Relaxed structures: MgTi2O5

In MgTi2O5, one Ti atom in 12 was replaced by Sc, V or Bi. All runs used one cell of 48 atoms, in which the atoms and the lattice relaxed.

MgTi2O5 (C2/c), relaxed in HSE06:
{"group": "C2/c", "cell": {"a": 9.967, "b": 5.125, "c": 6.991, "beta": 110.42}, "sites": [["Mg", "4a", 0, 0, 0], ["O", "4e", 0, 0.2192, 0.75], ["O", "8f", 0.0857, 0.353, 0.4453], ["O", "8f", 0.1953, 0.1735, 0.1659], ["Ti", "8f", 0.1338, 0.4848, 0.7203]]}

MgTi2O5 (C2/c), relaxed in PBEsol:
{"group": "C2/c", "cell": {"a": 9.975, "b": 5.126, "c": 6.988, "beta": 110.29}, "sites": [["Mg", "4a", 0, 0, 0], ["O", "4e", 0, 0.2175, 0.75], ["O", "8f", 0.086, 0.3526, 0.4451], ["O", "8f", 0.1944, 0.1743, 0.1644], ["Ti", "8f", 0.1339, 0.4843, 0.721]]}

MgTi2O5 (C2/c), relaxed in r2SCAN:
{"group": "C2/c", "cell": {"a": 10.003, "b": 5.124, "c": 7.0, "beta": 110.32}, "sites": [["Mg", "4a", 0, 0, 0], ["O", "4e", 0, 0.2171, 0.75], ["O", "8f", 0.0864, 0.3518, 0.4458], ["O", "8f", 0.1942, 0.1731, 0.1637], ["Ti", "8f", 0.1343, 0.4843, 0.7217]]}

Sc substituting for Ti in MgTi2O5 (C2/c), 1 in 12, spin-polarized, relaxed in HSE06:
48
Lattice="2.4352 0.0286 -6.6095 -5.0469 -7.7044 0.0129 -4.9904 7.6674 -0.0329" pbc="T T T"
Mg -2.634 2.596 -6.588
O -3.584 0.766 -6.256
O -3.458 5.803 -6.333
O -3.592 -4.364 -6.244
O -0.985 1.834 -5.561
O -1.063 -3.439 -5.531
O -6.062 -0.907 -5.508
Sc -1.75 -0.031 -5.165
Ti -1.793 -5.211 -5.146
O -3.192 -6.569 -4.963
O -3.287 -1.476 -4.965
Ti -1.72 5.085 -5.033
O -3.149 3.697 -4.934
Ti -4.606 -5.209 -4.765
Ti -4.583 -0.123 -4.755
Ti -4.616 4.979 -4.806
O -0.114 -0.964 -4.485
O -5.352 -3.448 -4.357
O -5.358 1.689 -4.437
O -2.812 -4.375 -3.65
O -2.873 0.774 -3.613
O -2.698 5.865 -3.617
Mg -3.822 -2.561 -3.293
Mg -8.779 -0.027 -3.35
Mg -3.801 2.544 -3.299
O -4.843 -0.751 -2.958
O -4.803 4.325 -3.001
O -4.82 -5.899 -2.945
O -2.225 -1.658 -2.286
O -7.265 0.868 -2.218
O -2.287 3.457 -2.118
Ti -3.031 -5.065 -1.862
Ti -3.021 0.099 -1.844
Ti -2.948 5.244 -1.841
O -4.452 -3.71 -1.659
O -4.387 6.538 -1.722
O -4.442 1.461 -1.636
Ti -5.824 5.14 -1.646
Ti -5.848 -5.08 -1.428
Ti -5.806 0.084 -1.443
O -6.603 -1.682 -1.066
O -1.55 0.866 -1.093
O -6.594 3.453 -1.139
O -4.051 -0.806 -0.491
O -4.062 -5.892 -0.37
O -4.138 4.445 -0.341
Mg -9.978 -0.041 -0.06
Mg -5.045 -2.578 -0.003

Sc substituting for Ti in MgTi2O5 (C2/c), 1 in 12, spin-polarized, relaxed in PBEsol:
48
Lattice="2.435 0.0105 -6.576 -5.0365 -7.7004 -0.0044 -5.0144 7.6859 -0.0207" pbc="T T T"
Mg -2.619 2.586 -6.575
O -3.549 5.837 -6.263
O -3.586 -4.373 -6.227
O -3.597 0.759 -6.228
O -1.06 -3.447 -5.509
O -6.082 -0.904 -5.508
O -0.999 1.809 -5.543
Ti -1.784 -5.211 -5.122
Sc -1.761 -0.044 -5.127
Ti -1.752 5.064 -5.063
O -3.19 -6.576 -4.941
O -3.292 -1.487 -4.948
O -3.168 3.684 -4.925
Ti -4.608 -5.204 -4.764
Ti -4.604 -0.119 -4.756
Ti -4.62 5.014 -4.784
O -5.36 -3.453 -4.353
O -0.152 -0.955 -4.388
O -5.369 1.682 -4.406
O -2.806 -4.373 -3.641
O -2.884 0.773 -3.605
O -2.736 5.866 -3.62
Mg -3.824 -2.561 -3.285
Mg -8.784 -0.009 -3.319
Mg -3.822 2.554 -3.291
O -4.803 4.349 -2.957
O -4.815 -5.897 -2.939
O -4.851 -0.753 -2.948
O -2.225 -1.652 -2.277
O -7.278 0.893 -2.215
O -2.278 3.448 -2.156
Ti -3.011 -5.053 -1.843
Ti -3.024 0.099 -1.83
Ti -2.975 5.222 -1.83
O -4.438 -3.695 -1.66
O -4.403 6.563 -1.676
O -4.449 1.465 -1.638
Ti -5.833 5.185 -1.566
Ti -5.839 -5.076 -1.456
Ti -5.823 0.081 -1.455
O -6.602 -1.676 -1.076
O -1.551 0.876 -1.077
O -6.592 3.47 -1.108
O -4.056 -0.803 -0.479
O -4.05 -5.888 -0.376
O -4.063 4.408 -0.365
Mg -5.048 -2.572 -0.011
Mg -10.032 -0.021 -0.035

Sc substituting for Ti in MgTi2O5 (C2/c), 1 in 12, spin-polarized, relaxed in r2SCAN:
48
Lattice="2.4366 0.0228 -6.6067 -5.0597 -7.7025 0.0026 -5.0121 7.6714 -0.0331" pbc="T T T"
Mg -2.641 2.591 -6.598
O -3.611 -4.362 -6.253
O -3.606 0.769 -6.26
O -3.513 5.823 -6.313
O -1.001 1.827 -5.578
O -1.075 -3.439 -5.546
O -6.093 -0.905 -5.534
Sc -1.765 -0.036 -5.159
Ti -1.8 -5.212 -5.142
O -3.205 -6.578 -4.966
O -3.301 -1.488 -4.971
Ti -1.737 5.079 -5.043
O -3.168 3.684 -4.941
Ti -4.627 -5.21 -4.784
Ti -4.609 -0.123 -4.774
Ti -4.636 4.981 -4.821
O -0.125 -0.955 -4.462
O -5.374 -3.448 -4.357
O -5.377 1.69 -4.428
O -2.819 -4.369 -3.651
O -2.882 0.778 -3.615
O -2.716 5.873 -3.62
Mg -8.81 -0.021 -3.351
Mg -3.836 -2.561 -3.299
Mg -3.823 2.545 -3.305
O -4.844 -5.905 -2.956
O -4.868 -0.758 -2.967
O -4.826 4.327 -3.002
O -2.235 -1.659 -2.301
O -7.295 0.872 -2.236
O -2.301 3.449 -2.141
Ti -3.032 -5.058 -1.854
Ti -3.03 0.102 -1.838
Ti -2.964 5.238 -1.834
O -4.463 -3.698 -1.666
O -4.41 6.551 -1.712
O -4.459 1.469 -1.644
Ti -5.847 5.155 -1.633
Ti -5.864 -5.08 -1.451
Ti -5.83 0.083 -1.461
O -6.62 -1.684 -1.066
O -1.551 0.864 -1.078
O -6.61 3.456 -1.123
O -4.062 -0.812 -0.489
O -4.068 -5.896 -0.374
O -4.118 4.423 -0.354
Mg -10.027 -0.036 -0.058
Mg -5.062 -2.577 -0.011

V substituting for Ti in MgTi2O5 (C2/c), 1 in 12, spin-polarized, relaxed in HSE06:
48
Lattice="2.4343 0.0013 -6.5446 -4.9861 -7.6916 0.0032 -4.9725 7.6828 0.005" pbc="T T T"
Mg -2.538 -2.556 -6.539
Mg -2.527 2.549 -6.536
O -3.537 -4.373 -6.182
O -3.515 0.747 -6.173
O -3.535 5.883 -6.177
O -1.003 -3.457 -5.46
O -5.976 -0.892 -5.454
O -1.006 1.671 -5.446
Ti -1.762 -5.208 -5.093
V -1.745 -0.099 -5.066
Ti -1.722 5.079 -5.105
O -3.162 -6.572 -4.904
O -3.15 -1.442 -4.91
O -3.165 3.677 -4.911
Ti -4.58 -5.215 -4.719
Ti -4.532 -0.076 -4.697
Ti -4.522 4.995 -4.731
O -5.309 -3.447 -4.352
O -0.378 -0.848 -4.385
O -5.301 1.669 -4.35
O -2.771 -4.374 -3.622
O -2.785 0.736 -3.641
O -2.79 5.88 -3.641
Mg -3.76 -2.568 -3.269
Mg -8.735 0.003 -3.257
Mg -3.754 2.548 -3.266
O -4.751 -5.881 -2.906
O -4.753 -0.763 -2.903
O -4.75 4.372 -2.916
O -2.22 -1.68 -2.188
O -7.197 0.882 -2.172
O -2.222 3.453 -2.191
Ti -2.969 -5.051 -1.825
Ti -2.973 0.068 -1.802
Ti -2.964 5.198 -1.83
O -4.374 -3.688 -1.632
O -4.365 1.437 -1.636
O -4.373 6.562 -1.641
Ti -5.777 -5.048 -1.436
Ti -5.768 0.066 -1.426
Ti -5.773 5.19 -1.443
O -6.53 -1.682 -1.085
O -1.541 0.892 -1.084
O -6.512 3.444 -1.074
O -4.001 -5.881 -0.355
O -4 -0.758 -0.359
O -3.992 4.374 -0.351
Mg -0.001 0.005 -0.006

V substituting for Ti in MgTi2O5 (C2/c), 1 in 12, spin-polarized, relaxed in PBEsol:
48
Lattice="2.4281 0.0041 -6.5425 -4.9917 -7.6951 -0.0005 -4.9732 7.6831 -0.0031" pbc="T T T"
Mg -2.548 -2.556 -6.542
Mg -2.535 2.551 -6.542
O -3.55 -4.367 -6.185
O -3.527 0.753 -6.178
O -3.549 5.891 -6.18
O -1.014 -3.461 -5.47
O -5.99 -0.895 -5.471
O -1.018 1.651 -5.449
Ti -1.77 -5.211 -5.09
V -1.748 -0.095 -5.078
Ti -1.727 5.08 -5.104
O -3.172 -6.583 -4.906
O -3.152 -1.445 -4.914
O -3.169 3.668 -4.918
Ti -4.585 -5.218 -4.726
Ti -4.538 -0.078 -4.711
Ti -4.527 4.994 -4.743
O -0.383 -0.851 -4.373
O -5.314 -3.452 -4.348
O -5.302 1.666 -4.347
O -2.779 -4.373 -3.628
O -2.78 0.731 -3.649
O -2.792 5.883 -3.646
Mg -3.776 -7.683 -3.265
Mg -3.767 -2.567 -3.272
Mg -3.758 2.549 -3.274
O -4.761 -5.885 -2.908
O -4.765 -0.766 -2.905
O -4.762 4.372 -2.923
O -2.232 -1.678 -2.197
O -7.208 0.884 -2.192
O -2.232 3.458 -2.206
Ti -2.978 -5.05 -1.823
Ti -2.976 0.074 -1.808
Ti -2.968 5.201 -1.83
O -4.379 -3.68 -1.636
O -4.366 1.447 -1.642
O -4.378 6.57 -1.647
Ti -5.78 5.191 -1.455
Ti -5.787 -5.049 -1.444
Ti -5.774 0.066 -1.442
O -6.535 -1.679 -1.079
O -1.536 0.899 -1.078
O -6.512 3.446 -1.074
O -4.001 -5.886 -0.358
O -4.006 -0.761 -0.358
O -3.991 4.37 -0.356
Mg -0.001 0.005 -0.005

V substituting for Ti in MgTi2O5 (C2/c), 1 in 12, spin-polarized, relaxed in r2SCAN:
48
Lattice="2.4349 0.0021 -6.5535 -5.0046 -7.6909 -0.0024 -4.9899 7.6814 -0.0018" pbc="T T T"
Mg -2.557 -2.556 -6.553
Mg -2.545 2.549 -6.552
O -3.563 -4.364 -6.201
O -3.541 0.754 -6.192
O -3.561 5.891 -6.196
O -1.018 -3.454 -5.485
O -6.009 -0.888 -5.485
O -1.022 1.667 -5.468
Ti -1.773 -5.209 -5.096
V -1.752 -0.101 -5.075
Ti -1.732 5.076 -5.109
O -3.18 -6.582 -4.916
O -3.166 -1.45 -4.922
O -3.182 3.665 -4.925
Ti -4.545 4.993 -4.755
Ti -4.603 -5.216 -4.74
Ti -4.555 -0.078 -4.721
O -5.328 -3.444 -4.352
O -0.377 -0.845 -4.376
O -5.32 1.672 -4.351
O -2.782 -4.366 -3.629
O -2.794 0.74 -3.649
O -2.799 5.885 -3.648
Mg -3.783 -7.68 -3.273
Mg -3.778 -2.567 -3.278
Mg -3.772 2.548 -3.278
O -4.777 -5.887 -2.919
O -4.781 -0.77 -2.916
O -4.777 4.366 -2.931
O -2.237 -1.682 -2.209
O -7.231 0.879 -2.2
O -2.239 3.451 -2.213
Ti -2.982 -5.048 -1.823
Ti -2.983 0.072 -1.804
Ti -2.975 5.2 -1.829
O -4.391 -3.677 -1.64
O -4.382 1.448 -1.644
O -4.391 6.571 -1.649
Ti -5.804 -5.045 -1.453
Ti -5.798 5.191 -1.462
Ti -5.793 0.068 -1.447
O -6.551 -1.684 -1.079
O -1.542 0.891 -1.074
O -6.531 3.44 -1.071
O -4.01 -5.887 -0.356
O -4.011 -0.766 -0.36
O -4.001 4.365 -0.353
Mg -0.001 0.005 -0.005

Bi substituting for Ti in MgTi2O5 (C2/c), 1 in 12, spin-polarized, relaxed in HSE06:
48
Lattice="2.4579 -0.0108 -6.5948 -5.0294 -7.7209 -0.0092 -5.0648 7.744 0.003" pbc="T T T"
Mg 2.448 -0.017 -6.59
O -3.63 0.756 -6.252
O -3.603 5.881 -6.273
O -3.539 -4.401 -6.245
O -0.97 1.922 -5.573
O -1.034 -3.451 -5.48
O -6.119 -0.881 -5.513
Ti -1.77 -5.228 -5.175
Bi -1.709 -0.055 -5.1
Ti -1.781 5.045 -5.133
O -3.171 -6.577 -4.95
O -3.344 -1.507 -4.962
O -3.189 3.686 -4.939
Ti -4.708 -0.079 -4.767
Ti -4.557 -5.148 -4.738
Ti -4.601 5.017 -4.745
O -5.356 -3.424 -4.387
O -5.412 1.698 -4.415
O -0.059 -1.017 -4.275
O -2.83 -4.384 -3.659
O -2.929 0.834 -3.564
O -2.76 5.857 -3.637
Mg -3.838 -2.548 -3.27
Mg -8.761 0.022 -3.285
Mg -3.868 2.587 -3.249
O -4.826 -5.921 -2.959
O -4.882 -0.735 -2.973
O -4.791 4.372 -2.911
O -2.211 -1.629 -2.278
O -7.295 0.939 -2.2
O -2.249 3.447 -2.163
Ti -2.997 -5.045 -1.853
Ti -3.019 0.08 -1.828
Ti -3.021 5.212 -1.84
O -4.432 -3.716 -1.662
O -4.468 1.434 -1.609
O -4.422 6.601 -1.64
Ti -5.839 -5.095 -1.477
Ti -5.875 0.081 -1.48
Ti -5.849 5.288 -1.474
O -6.639 -1.669 -1.107
O -1.582 0.873 -1.068
O -6.641 3.52 -1.118
O -4.088 -0.864 -0.516
O -4.037 -5.901 -0.376
O -4.065 4.414 -0.359
Mg -5.097 -2.601 -0.021
Mg -5.091 2.625 -0.036

Bi substituting for Ti in MgTi2O5 (C2/c), 1 in 12, spin-polarized, relaxed in PBEsol:
48
Lattice="2.4516 -0.0105 -6.5954 -5.035 -7.7254 -0.0157 -5.0676 7.7466 -0.0032" pbc="T T T"
Mg 2.44 -0.017 -6.587
O -3.555 -4.408 -6.254
O -3.641 0.759 -6.258
O -3.619 5.882 -6.28
O -0.98 1.938 -5.59
O -1.053 -3.452 -5.492
O -6.137 -0.888 -5.531
Ti -1.778 -5.234 -5.179
Bi -1.71 -0.055 -5.11
Ti -1.789 5.046 -5.133
O -3.179 -6.589 -4.954
O -3.362 -1.522 -4.975
O -3.198 3.679 -4.942
Ti -4.717 -0.083 -4.778
Ti -4.613 5.013 -4.758
Ti -4.566 -5.15 -4.747
O -5.361 -3.426 -4.384
O -5.414 1.696 -4.416
O -0.055 -1.021 -4.26
O -2.832 -4.383 -3.665
O -2.942 0.834 -3.572
O -2.764 5.863 -3.642
Mg -3.842 -2.55 -3.274
Mg -8.766 0.026 -3.291
Mg -3.875 2.59 -3.257
O -4.837 -5.931 -2.965
O -4.897 -0.742 -2.98
O -4.801 4.373 -2.915
O -2.216 -1.624 -2.301
O -7.303 0.949 -2.213
O -2.258 3.449 -2.175
Ti -3.001 -5.042 -1.855
Ti -3.019 0.08 -1.829
Ti -3.028 5.213 -1.839
O -4.44 -3.712 -1.668
O -4.469 1.438 -1.617
O -4.425 6.614 -1.644
Ti -5.845 -5.1 -1.491
Ti -5.879 0.076 -1.494
Ti -5.856 5.296 -1.489
O -6.645 -1.668 -1.107
O -1.579 0.874 -1.058
O -6.641 3.529 -1.119
O -4.091 -0.883 -0.536
O -4.037 -5.907 -0.382
O -4.064 4.414 -0.364
Mg -5.108 -2.607 -0.026
Mg -5.101 2.627 -0.044

Bi substituting for Ti in MgTi2O5 (C2/c), 1 in 12, spin-polarized, relaxed in r2SCAN:
48
Lattice="2.4584 -0.0108 -6.6039 -5.0481 -7.7205 -0.0158 -5.0834 7.7434 -0.0035" pbc="T T T"
Mg 2.448 -0.017 -6.598
O -3.568 -4.398 -6.266
O -3.652 0.764 -6.269
O -3.632 5.886 -6.294
O -0.985 1.929 -5.599
O -1.055 -3.445 -5.505
O -6.153 -0.879 -5.543
Ti -1.782 -5.231 -5.179
Bi -1.716 -0.059 -5.106
Ti -1.792 5.045 -5.135
O -3.188 -6.588 -4.962
O -3.367 -1.52 -4.98
O -3.208 3.676 -4.95
Ti -4.582 -5.148 -4.761
Ti -4.731 -0.081 -4.788
Ti -4.628 5.012 -4.771
O -5.377 -3.422 -4.386
O -5.431 1.703 -4.416
O -0.059 -1.017 -4.267
O -2.841 -4.378 -3.666
O -2.943 0.84 -3.573
O -2.769 5.867 -3.642
Mg -3.855 -2.549 -3.281
Mg -8.796 0.024 -3.299
Mg -3.886 2.589 -3.262
O -4.854 -5.932 -2.975
O -4.909 -0.743 -2.988
O -4.818 4.368 -2.925
O -2.226 -1.63 -2.306
O -7.327 0.94 -2.223
O -2.267 3.443 -2.184
Ti -3.007 -5.041 -1.852
Ti -3.029 0.083 -1.828
Ti -3.034 5.213 -1.837
O -4.451 -3.707 -1.671
O -4.484 1.444 -1.62
O -4.439 6.613 -1.647
Ti -5.864 -5.095 -1.498
Ti -5.898 0.081 -1.497
Ti -5.876 5.292 -1.497
O -6.659 -1.672 -1.103
O -1.584 0.87 -1.057
O -6.66 3.52 -1.114
O -4.1 -0.876 -0.525
O -4.046 -5.907 -0.378
O -4.074 4.409 -0.36
Mg -5.117 -2.603 -0.028
Mg -5.111 2.626 -0.042
